Relaxed structures: Mg4AgGa5

Films of Mg4AgGa5 were cut with (110) or (101) faces. Each has the bulk's composition, and bare surfaces. Indices refer to the conventional cell of the ordered crystal (P4/mmm). On the tetragonal axes of the simpler crystal in which Mg and Ag aren't told apart, (110) is of the type {110} and (101) is of the type {501}. The in-plane lattice was held at the bulk's, and all atoms relaxed.

The (110) surface of Mg4AgGa5 (P4/mmm), 8.5 Å film, relaxed in r2SCAN:
40
Lattice="19.8907 0 0 0 4.2597 0 0 0 19.4014" pbc="T T F"
Mg 3.791 2.13 6.301
Mg 8.008 2.13 6.281
Mg 11.882 2.13 6.281
Mg 16.1 2.13 6.301
Ga 5.908 0 6.43
Ga 13.983 0 6.43
Ga 1.807 0 6.58
Ga 9.945 0 6.604
Ga 18.083 0 6.58
Ag 0 2.13 6.629
Ga 5.933 2.13 8.286
Ga 13.958 2.13 8.286
Mg 4.044 0 8.613
Mg 7.856 0 8.62
Mg 12.035 0 8.62
Mg 15.847 0 8.613
Ga 1.97 2.13 8.635
Ga 9.945 2.13 8.574
Ga 17.921 2.13 8.635
Ag 0 0 8.729
Ag 0 2.13 10.673
Ga 1.97 0 10.766
Ga 9.945 0 10.828
Ga 17.921 0 10.766
Mg 4.044 2.13 10.788
Mg 7.856 2.13 10.781
Mg 12.035 2.13 10.781
Mg 15.847 2.13 10.788
Ga 5.933 0 11.115
Ga 13.958 0 11.115
Ag 0 0 12.772
Ga 1.807 2.13 12.821
Ga 9.945 2.13 12.797
Ga 18.083 2.13 12.821
Ga 5.908 2.13 12.971
Ga 13.983 2.13 12.971
Mg 3.791 0 13.101
Mg 8.008 0 13.121
Mg 11.882 0 13.121
Mg 16.1 0 13.101

The (110) surface of Mg4AgGa5 (P4/mmm), 8.5 Å film, relaxed in PBEsol:
40
Lattice="19.7601 0 0 0 4.2674 0 0 0 19.4014" pbc="T T F"
Mg 3.718 2.134 6.287
Mg 7.903 2.134 6.281
Mg 11.857 2.134 6.281
Mg 16.042 2.134 6.287
Ga 1.696 0 6.474
Ga 5.828 0 6.463
Ga 13.932 0 6.463
Ga 18.064 0 6.474
Ga 9.88 0 6.601
Ag 0 2.134 6.563
Ga 5.836 2.134 8.384
Ga 13.924 2.134 8.384
Mg 3.889 0 8.603
Mg 7.8 0 8.623
Mg 11.96 0 8.623
Mg 15.871 0 8.603
Ga 1.871 2.134 8.598
Ga 9.88 2.134 8.573
Ga 17.889 2.134 8.598
Ag 0 0 8.718
Ag 0 2.134 10.683
Ga 1.871 0 10.804
Ga 9.88 0 10.828
Ga 17.889 0 10.804
Mg 3.889 2.134 10.799
Mg 7.8 2.134 10.778
Mg 11.96 2.134 10.778
Mg 15.871 2.134 10.799
Ga 5.836 0 11.018
Ga 13.924 0 11.018
Ag 0 0 12.838
Ga 9.88 2.134 12.8
Ga 1.696 2.134 12.928
Ga 5.828 2.134 12.938
Ga 13.932 2.134 12.938
Ga 18.064 2.134 12.928
Mg 3.718 0 13.114
Mg 7.903 0 13.12
Mg 11.857 0 13.12
Mg 16.042 0 13.114

The (101) surface of Mg4AgGa5 (P4/mmm), 8.9 Å film, relaxed in r2SCAN:
30
Lattice="20.1174 0 0 0 3.012 0 0 0 21.3965" pbc="T T F"
Mg 11.6 0 6.581
Ga 5.49 1.506 6.94
Mg 15.943 0 7.065
Ga 0.878 1.506 7.09
Ag 18.885 0 7.705
Mg 3.226 0 7.78
Ga 13.643 1.506 7.818
Ga 9.762 1.506 8.058
Mg 7.406 0 8.507
Ga 17.251 1.506 9.203
Ga 5.119 1.506 9.632
Ga 1.435 1.506 9.674
Mg 11.654 0 9.763
Mg 14.879 0 10.071
Ag 19.2 0 10.698
Ga 9.142 1.506 10.698
Mg 3.404 0 11.325
Mg 6.629 0 11.633
Ga 16.849 1.506 11.723
Ga 13.164 1.506 11.765
Ga 1.032 1.506 12.193
Mg 10.877 0 12.89
Ga 8.522 1.506 13.339
Mg 15.057 0 13.616
Ga 4.641 1.506 13.578
Ag 19.516 0 13.691
Mg 2.34 0 14.331
Ga 17.405 1.506 14.306
Ga 12.794 1.506 14.456
Mg 6.683 0 14.816

The (101) surface of Mg4AgGa5 (P4/mmm), 8.9 Å film, relaxed in PBEsol:
30
Lattice="19.9892 0 0 0 3.0175 0 0 0 21.3965" pbc="T T F"
Mg 11.698 0 6.601
Ga 0.949 1.509 6.81
Ga 5.536 1.509 6.89
Mg 16.021 0 7.114
Mg 3.219 0 7.729
Ag 18.902 0 7.753
Ga 13.717 1.509 7.933
Ga 9.804 1.509 8.066
Mg 7.418 0 8.531
Ga 17.231 1.509 9.288
Ga 1.156 1.509 9.459
Ga 5.081 1.509 9.591
Mg 11.663 0 9.787
Mg 14.926 0 10.227
Ag 19.078 0 10.698
Ga 9.083 1.509 10.698
Mg 3.24 0 11.17
Mg 6.503 0 11.609
Ga 13.086 1.509 11.806
Ga 17.01 1.509 11.938
Ga 0.935 1.509 12.108
Mg 10.749 0 12.865
Ga 8.363 1.509 13.331
Ga 4.45 1.509 13.463
Ag 19.254 0 13.643
Mg 14.948 0 13.667
Mg 2.146 0 14.282
Ga 12.631 1.509 14.507
Ga 17.218 1.509 14.587
Mg 6.469 0 14.796
